Relaxed structures: CdGa2S4

In CdGa2S4, one S atom in 20 was replaced by P, Cl or Br. All runs used one cell of 35 atoms, in which the atoms and the lattice relaxed.

P substituting for S in CdGa2S4 (I-4), 1 in 20, spin-polarized, relaxed in PBEsol:
35
Lattice="-2.7063 -8.261 -5.0593 2.7551 8.3045 -5.1579 8.2713 -2.8172 5.0803" pbc="T T T"
Ga 2.769 0.013 -7.746
S -1.217 -4.173 -6.484
S 4.251 1.289 -6.521
P 1.376 -1.288 -6.429
Ga 0.042 -5.495 -5.105
Cd 2.784 -2.856 -5.095
Ga 5.527 -0.014 -5.145
Cd 2.773 2.763 -5.104
S 6.818 1.262 -3.752
S -1.25 -6.76 -3.72
S 6.896 -4.243 -3.691
S 4.252 -1.295 -3.738
S 1.277 1.286 -3.711
S 4.27 4.291 -3.741
S 1.317 -4.293 -3.643
Ga 5.55 -2.764 -2.565
Ga 5.549 2.77 -2.593
Ga 0.01 -2.766 -2.547
S 4.024 1.494 -1.461
S 4.054 -9.585 -1.397
S 4.052 -4.069 -1.424
S 1.505 -1.471 -1.406
S 7.019 -1.465 -1.412
S 9.568 1.424 -1.433
S 7.059 4.018 -1.418
Cd 5.512 0.026 -0.063
Cd 5.522 -5.55 -0.005
Ga 2.794 -2.764 -0.027
Ga 8.236 -2.82 -0.026
Ga 8.317 2.711 -0.025
S 4.086 -1.483 1.345
S 6.965 -4.071 1.428
S 6.99 1.484 1.371
Ga 8.262 -0.033 2.514
Cd 8.255 -2.81 5.037

Cl substituting for S in CdGa2S4 (I-4), 1 in 20, relaxed in PBEsol:
35
Lattice="-2.7342 -8.2862 -5.132 2.8098 8.2772 -5.158 8.3253 -2.7716 5.0814" pbc="T T T"
Ga 3.075 0.027 -7.933
Cl 1.62 -1.279 -6.664
S 4.35 1.306 -6.556
S -1.268 -4.148 -6.511
Ga 0.016 -5.495 -5.193
Ga 5.61 -0.02 -5.176
Cd 2.777 2.687 -5.106
Cd 2.914 -2.928 -5.031
S -1.204 -6.838 -3.778
S 6.896 -4.248 -3.797
S 4.29 -1.27 -3.769
S 4.318 4.254 -3.821
S 1.244 -4.231 -3.731
S 1.267 1.288 -3.669
S 6.863 1.251 -3.745
Ga 5.598 -2.767 -2.614
Ga 5.571 2.773 -2.623
Ga -0.062 -2.775 -2.522
S 4.086 -4.066 -1.479
S 7.117 -1.512 -1.484
S 4.044 1.523 -1.465
S 4.097 -9.543 -1.424
S 1.481 -1.483 -1.432
S 9.627 1.401 -1.432
S 7.082 4.035 -1.448
Cd 5.627 0.026 -0.185
Ga 2.804 -2.777 -0.087
Ga 8.366 2.725 -0.057
Cd 5.523 -5.53 0.011
Ga 8.228 -2.844 0.079
S 4.201 -1.518 1.247
S 7.023 1.498 1.327
S 6.874 -4.062 1.542
Ga 8.325 0.043 2.532
Cd 8.309 -2.789 5.061

Br substituting for S in CdGa2S4 (I-4), 1 in 20, relaxed in PBEsol:
35
Lattice="-2.7415 -8.3401 -5.116 2.7906 8.3413 -5.1443 8.3805 -2.8164 5.0908" pbc="T T T"
Ga 3.033 0.057 -7.897
S -1.272 -4.192 -6.526
Br 1.396 -1.314 -6.496
S 4.345 1.299 -6.513
Ga 0.01 -5.533 -5.185
Ga 5.626 -0.033 -5.15
Cd 2.795 2.743 -5.102
Cd 2.97 -3.018 -4.956
S -1.225 -6.879 -3.779
S 6.933 -4.284 -3.775
S 4.339 4.282 -3.788
S 1.257 -4.312 -3.694
S 4.326 -1.303 -3.737
S 1.271 1.31 -3.666
S 6.89 1.252 -3.732
Ga 5.636 -2.802 -2.596
Ga 5.6 2.781 -2.612
Ga -0.02 -2.808 -2.524
S 4.12 -4.096 -1.466
S 7.134 -1.504 -1.457
S 4.065 1.532 -1.46
S 4.131 -9.632 -1.417
S 1.503 -1.504 -1.428
S 9.683 1.406 -1.414
S 7.124 4.034 -1.437
Ga 2.828 -2.802 -0.076
Cd 5.614 0.033 -0.146
Cd 5.557 -5.602 -0.016
Ga 8.409 2.725 -0.043
Ga 8.204 -2.747 0.144
S 4.192 -1.527 1.28
S 7.071 1.483 1.341
S 6.984 -4.147 1.487
Ga 8.36 0.02 2.543
Cd 8.368 -2.831 5.042
